Relaxed structures: HfW2NbO8

One point defect at a time was put into HfW2NbO8: O vacancy (next to 2 Nb and 1 W); W vacancy. The perfect cell has 24 atoms. Its lattice was held, and the atoms relaxed.

A neutral O vacancy (next to 2 Nb and 1 W) in HfW2NbO8 (P2/m), 24-atom cell, relaxed in PBEsol:
23
Lattice="-4.9196 2.8787 -0.0381 4.9196 2.8787 0.0381 -0.0762 2.8787 -9.834" pbc="T T T"
O -1.163 5.757 -8.863
O 3.763 5.757 -8.783
O 1.331 4.344 -8.356
O 1.331 7.17 -8.356
W -2.519 5.757 -7.477
W 2.476 5.757 -7.487
O -1.54 4.311 -6.426
O 3.38 4.325 -6.388
O 1.024 2.879 -6.021
O 1.01 5.757 -5.948
Hf -0.043 4.324 -4.896
Hf 4.876 4.312 -4.858
O -0.98 5.757 -3.978
O -1.088 2.879 -3.837
O 1.464 4.28 -3.396
O -3.456 4.356 -3.434
W -2.585 2.879 -2.35
W 2.075 2.879 -2.056
O -1.472 1.366 -1.518
O -1.472 4.391 -1.518
O -3.648 2.879 -0.769
Nb 0.104 1.593 -0.185
Nb 0.104 4.165 -0.185

A neutral W vacancy in HfW2NbO8 (P2/m), 24-atom cell, relaxed in PBEsol:
23
Lattice="-4.9196 2.8787 -0.0381 4.9196 2.8787 0.0381 -0.0762 2.8787 -9.834" pbc="T T T"
O 3.696 5.757 -8.81
O -1.089 5.757 -8.719
O 1.349 4.276 -8.338
O 1.349 7.239 -8.338
W -2.549 5.757 -7.423
W 2.415 5.757 -7.383
O -1.501 4.275 -6.421
O 3.418 4.361 -6.383
O 1.007 5.757 -6.014
O 1.094 2.879 -5.948
Hf -4.91 4.31 -4.878
Hf 0.01 4.327 -4.84
O -0.966 5.757 -4.049
O -1.019 2.879 -3.852
O -3.395 4.199 -3.457
O 1.524 4.438 -3.419
W -2.559 2.879 -2.525
O -1.463 1.613 -1.425
O -1.463 4.144 -1.425
O -3.935 2.879 -1.13
O 1.044 2.879 -0.753
Nb -0.131 1.484 -0.137
Nb -0.131 4.274 -0.137
